Relaxed structures: CaZrNb2O8

One point defect at a time was put into CaZrNb2O8: O vacancy (site 1 of 4); O vacancy (site 3 of 4); Nb vacancy (site 1 of 2). The perfect cell has 24 atoms. Its lattice was held, and the atoms relaxed.

CaZrNb2O8 (C2), relaxed in PBE (Quantum ESPRESSO):
{"group": "C2", "cell": {"a": 6.997, "b": 10.939, "c": 5.058, "beta": 131.84}, "sites": [["Ca", "2b", 0, 0.1289, 0.5], ["Nb", "2a", 0, 0.3919, 0], ["Nb", "2b", 0, 0.6083, 0.5], ["O", "4c", 0.1474, 0.7155, 0.3921], ["O", "4c", 0.181, 0.2956, 0.9284], ["O", "4c", 0.2474, 0.0282, 0.0489], ["O", "4c", 0.2485, 0.9602, 0.5286], ["Zr", "2a", 0, 0.872, 0]]}

A neutral O vacancy (site 1 of 4) in CaZrNb2O8 (C2), 24-atom cell, relaxed in PBE (Quantum ESPRESSO):
23
Lattice="-0.1534 -5.4694 -3.7669 -0.1534 5.4694 -3.7669 6.9965 0 -0.0532" pbc="T T T"
O 1.059 0.297 -7.281
O 3.31 -0.41 -5.778
Ca 4.995 1.427 -5.716
Nb 1.514 1.163 -5.637
O 3.672 -3.13 -5.281
O 0.109 2.324 -5.228
O 1.382 -2.212 -4.127
O 4.86 3.186 -4.094
O 5.265 -5.207 -3.949
O 1.679 0.304 -3.926
Zr 3.394 -1.427 -3.806
Nb -0.101 -1.161 -3.776
Zr -0.117 4.025 -3.819
Nb 3.411 4.277 -3.797
O 5.339 -2.192 -3.551
O 4.943 0.344 -3.642
O 1.878 3.235 -3.549
O 3.055 -3.123 -2.375
O 6.574 2.436 -2.283
O 0.009 -0.403 -1.978
Nb 5.229 1.164 -1.922
Ca 1.686 1.42 -1.869
O 3.32 -0.428 -1.78

A neutral O vacancy (site 3 of 4) in CaZrNb2O8 (C2), 24-atom cell, relaxed in PBE (Quantum ESPRESSO):
23
Lattice="-0.1534 -5.4694 -3.7669 -0.1534 5.4694 -3.7669 6.9965 0 -0.0532" pbc="T T T"
O 3.346 -0.383 -5.802
Nb 1.517 1.138 -5.686
Ca 5.015 1.429 -5.711
O 6.698 -0.473 -5.568
O 0.144 2.341 -5.266
O 3.581 -3.061 -5.225
O 4.881 3.225 -4.054
O 5.282 -5.16 -4.013
O 1.706 0.169 -3.964
Zr 3.417 -1.368 -3.78
Nb 0.016 -1.248 -3.776
Zr -0.135 4.072 -3.79
Nb 3.367 4.274 -3.784
O 1.369 -5.153 -3.62
O 4.698 0.462 -3.584
O 5.383 -2.169 -3.518
O 1.857 3.209 -3.526
O 3.003 -3.11 -2.384
O 6.6 2.364 -2.279
O 0.068 -0.482 -2.009
Nb 5.141 1.241 -1.917
Ca 1.68 1.37 -1.936
O 3.293 -0.452 -1.752

A neutral Nb vacancy (site 1 of 2) in CaZrNb2O8 (C2), 24-atom cell, spin-polarized, relaxed in PBE (Quantum ESPRESSO):
23
Lattice="-0.1534 -5.4694 -3.7669 -0.1534 5.4694 -3.7669 6.9965 0 -0.0532" pbc="T T T"
Nb 1.575 1.113 -5.771
Ca 4.977 1.402 -5.656
O 6.666 -0.393 -5.566
O 3.073 -0.321 -5.505
O 3.609 -3.13 -5.228
O 0.248 2.412 -5.142
O 1.311 -2.295 -4.054
O 1.697 0.275 -3.951
O 5.015 3.155 -4.041
O 5.404 -5.08 -3.933
Zr 3.345 -1.545 -3.793
Nb -0.153 -1.182 -3.767
Zr -0.153 4.162 -3.767
O 1.286 -5.08 -3.654
O 4.993 0.275 -3.636
O 5.379 -2.295 -3.533
O 1.675 3.155 -3.546
O 3.081 -3.13 -2.359
O 6.442 2.412 -2.445
O 3.617 -0.321 -2.082
O 0.024 -0.393 -2.021
Ca 1.712 1.402 -1.931
Nb 5.115 1.113 -1.816
